Relaxed structures: Sn2SeTe

In Sn2SeTe, one Se atom in 7 was replaced by Cl, As or Bi. All runs used one cell of 28 atoms, in which the atoms and the lattice relaxed.

Cl substituting for Se in Sn2SeTe (R-3m), 1 in 7, relaxed in PBE (VASP):
{"group": "R-3", "cell": {"a": 11.746, "c": 21.701}, "sites": [["Cl", "3a", 0, 0, 0], ["Se", "18f", 0.0484, 0.8109, 0.6664], ["Sn", "6c", 0, 0, 0.2569], ["Sn", "18f", 0.0459, 0.8096, 0.4111], ["Sn", "18f", 0.0554, 0.8027, 0.9204], ["Te", "3b", 0, 0, 0.5], ["Te", "18f", 0.0463, 0.8086, 0.167]]}

As substituting for Se in Sn2SeTe (R-3m), 1 in 7, relaxed in PBE (VASP):
{"group": "R-3", "cell": {"a": 11.623, "c": 21.633}, "sites": [["As", "3b", 0, 0, 0.5], ["Se", "18f", 0.0458, 0.2373, 0.1666], ["Sn", "6c", 0, 0, 0.2452], ["Sn", "18f", 0.042, 0.2272, 0.4236], ["Sn", "18f", 0.0496, 0.2395, 0.9114], ["Te", "3a", 0, 0, 0], ["Te", "18f", 0.0487, 0.2379, 0.6664]]}

Bi substituting for Se in Sn2SeTe (R-3m), 1 in 7, relaxed in PBE (VASP):
{"group": "R-3", "cell": {"a": 11.687, "c": 21.811}, "sites": [["Bi", "3a", 0, 0, 0], ["Se", "18f", 0.0425, 0.807, 0.667], ["Sn", "6c", 0, 0, 0.2542], ["Sn", "18f", 0.0455, 0.8042, 0.9206], ["Sn", "18f", 0.0488, 0.811, 0.411], ["Te", "3b", 0, 0, 0.5], ["Te", "18f", 0.0542, 0.816, 0.1654]]}
